Computed properties of BaSr2Pb3Se5S (P1)

This crystal was built from CaPbS2 (R-3m) by replacing 33.3% of the Ca by Ba in an ordered pattern, then replacing Ca by Sr, then replacing 83.3% of the S by Se in an ordered pattern.

How was it computed?
HSE06: hybrid DFT (our DFT code), gave the structure
r2SCAN: meta-GGA DFT (our DFT code), relaxed for itself

Computing times, on virtual CPUs of a shared AMD EPYC server
Method | k-points | One run
HSE06 (our DFT code) | 2×2×2 | 1.8 min on 1 CPU
r2SCAN (our DFT code) | 4×4×4 | 3.3 min on 1 CPU
GLLB-SC (GPAW) | 4×4×4 | not given
One run is the wall time to compute the 12-atom cell from scratch, at fixed geometry with those k-points, plus any analysis of its bands, orbitals and charges, which differs between methods. Semilocal runs correct the energies, forces and stresses of HSE06 (our DFT code) for a coarse k-mesh, and a single run's time leaves them out.

Spin-orbit coupling is left out of the properties listed below, though the crystal holds Pb. The formation energy's elemental references include the S8 molecule. The HSE06 k-mesh is coarse, which can put its gap about 0.05 eV off.

What does the calculation predict?
Method | Band gap (eV) | Formation energy (eV/atom) | Volume per atom (Å³)
HSE06 | 2.19 | −1.417 | 30.68
r2SCAN | 1.93 | −1.516 | 30.77

In HSE06 the gap is direct in this ordered cell. GLLB-SC in the program GPAW disagrees on the band gap, giving 2.89 eV. Local-orbital PBEsol in the program CP2K disagrees on the band gap, giving 1.35 eV.

What is known of its stability?
At 0 K, HSE06 finds no imaginary vibration at the zone centre. Its HSE06 energy of mixing from BaSr2Pb3S6 and BaSr2Pb3Se6 in the C2/m structure is +4 meV/atom.

Where are the atoms?
data_BaSr2Pb3Se5S
_symmetry_space_group_name_H-M 'P1'
_symmetry_Int_Tables_number 1
_cell_length_a 7.667
_cell_length_b 7.668
_cell_length_c 7.67
_cell_angle_alpha 119.98
_cell_angle_beta 99.72
_cell_angle_gamma 99.54
loop_
_atom_site_label
_atom_site_fract_x
_atom_site_fract_y
_atom_site_fract_z
Se1 0.2526 0.74 0.7424
Se2 0.2571 0.4272 0.0863
Se3 0.2565 0.0879 0.4256
Se4 0.7446 0.5712 0.9162
Se5 0.7475 0.2587 0.2582
S1 0.7501 0.9186 0.5715
Ba1 0.9942 0.997 0.9905
Sr1 0.9958 0.6714 0.3384
Sr2 0.9961 0.3272 0.6648
Pb1 0.5026 0.164 0.8297
Pb2 0.5055 0.8349 0.1776
Pb3 0.4974 0.5018 0.4987